Computed properties of MnBSn (P21/m)

MnBSn was derived from MnBSi (P21/m) by replacing Si by Sn.

r2SCAN: meta-GGA DFT (our DFT code), gave the structure
PBEsol: plane-wave DFT (our DFT code), relaxed for itself
RPA@r2SCAN: random-phase approximation (VASP), at the r2SCAN geometry

Computing times, on virtual CPUs of a shared AMD EPYC server
Method | k-points | One run
r2SCAN (our DFT code) | 10×14×8 | 1.9 min on 1 CPU
r2SCAN (VASP) | 10×14×8 | not given
PBEsol (our DFT code) | 10×14×8 | 67 s on 1 CPU
r2SCAN+rVV10 (our DFT code) | 10×14×8 | 65 s on 1 CPU
HSE06 (our DFT code) | 8×11×7 | 48 s on 6 CPUs
HISS (our DFT code) | 8×11×7 | 55 s on 6 CPUs
RPA@r2SCAN (VASP) | n/a | not given
PBEsol+DMFT (w2dynamics) | 12×8×6 | not given
One run is the wall time to compute the 6-atom cell from scratch, at fixed geometry with those k-points, plus any analysis of its bands, orbitals and charges, which differs between methods. The RPA's time for a cell covers about twenty starts of its program, on the primitive cell and several k-meshes, which count as one run. DMFT's k-points and times are for primitive cells, which can have fewer atoms, and one run covers its bands and all the iterations of its loop.

A machine-learned potential finds that this structure, once disturbed, distorts and gains at least 146 meV per atom. The properties listed below are for a state with no moment on Mn. The formation energy's elemental references include antiferromagnetic fcc Mn. The RPA's numerical error is about 5 meV per atom in a crystal with a clear gap and 15 in one without, or at times three times that, so it doesn't resolve smaller differences. Its formation energies count from magnetic elements whose own energies can be 0.1 to 0.2 eV per atom off. The density of states is a broadened average over interpolated bands, and can be 20% or more from the value at the Fermi level itself.

Property | Method and value
Formation energy (eV/atom) | r2SCAN gives 0.439, PBEsol gives 0.195, RPA@r2SCAN gives 0.209
Volume per atom (Å³) | r2SCAN gives 12.94, PBEsol gives 12.74
Density of states at E_F (states/eV per atom) | r2SCAN gives 0.39, PBEsol gives 0.58

It has no band gap in r2SCAN, and the states at the Fermi level are mainly Mn d. The hybrid HSE06 in our DFT code disagrees on the formation energy, giving 0.884 eV/atom. Dynamical mean-field theory (PBEsol+DMFT in w2dynamics; U = 6 eV and J = 0.76 eV on Mn d) describes the paramagnet at 600 K. Such results depend on U and J. The paramagnet is a metal whose quasiparticles are damped, so its mass enhancement is rough. It has a mass enhancement of 2.1 and unscreened d moments of up to 0.9 μB.

At 0 K, the machine-learned potential PET-OMat-S finds it unstable, with imaginary vibration in a supercell of 24 atoms (down to 81i cm⁻¹). In r2SCAN it is unstable against its elements.

The crystal is monoclinic (P21/m). Its primitive cell in POSCAR format:
MnBSn
1.0
4.5827 0 0.14
0 3.0881 0
-0.9436 0 5.4589
B Sn Mn
2 2 2
Direct
0.6057 0.75 0.0108
0.3943 0.25 0.9892
0.7384 0.75 0.435
0.2616 0.25 0.565
0.1795 0.75 0.1575
0.8205 0.25 0.8425